Relaxed structures: In5GaP5As

In In5GaP5As, every P atom was replaced by N or Sb. Each began in the structure of In5GaP5As, and the atoms and the lattice relaxed within its symmetry.

In5GaP5As (P3m1), relaxed in revM06 (VASP):
{"group": "P3m1", "cell": {"a": 4.133, "c": 20.362}, "sites": [["As", "1a", 0, 0, 0.6224], ["Ga", "1b", "1/3", "2/3", 0.1667], ["In", "1a", 0, 0, 0.0069], ["In", "1a", 0, 0, 0.4937], ["In", "1b", "1/3", "2/3", 0.6707], ["In", "1c", "2/3", "1/3", 0.3254], ["In", "1c", "2/3", "1/3", 0.8387], ["P", "1a", 0, 0, 0.1326], ["P", "1b", "1/3", "2/3", 0.2828], ["P", "1b", "1/3", "2/3", 0.7957], ["P", "1c", "2/3", "1/3", 0.4506], ["P", "1c", "2/3", "1/3", 0.9638]]}

In5GaSb5As (P3m1), relaxed in revM06 (VASP):
{"group": "P3m1", "cell": {"a": 4.501, "c": 22.139}, "sites": [["As", "1a", 0, 0, 0.6239], ["Ga", "1b", "1/3", "2/3", 0.1684], ["In", "1a", 0, 0, 0.004], ["In", "1a", 0, 0, 0.5045], ["In", "1b", "1/3", "2/3", 0.6598], ["In", "1c", "2/3", "1/3", 0.3327], ["In", "1c", "2/3", "1/3", 0.8319], ["Sb", "1a", 0, 0, 0.1316], ["Sb", "1b", "1/3", "2/3", 0.2879], ["Sb", "1b", "1/3", "2/3", 0.7869], ["Sb", "1c", "2/3", "1/3", 0.4597], ["Sb", "1c", "2/3", "1/3", 0.9588]]}
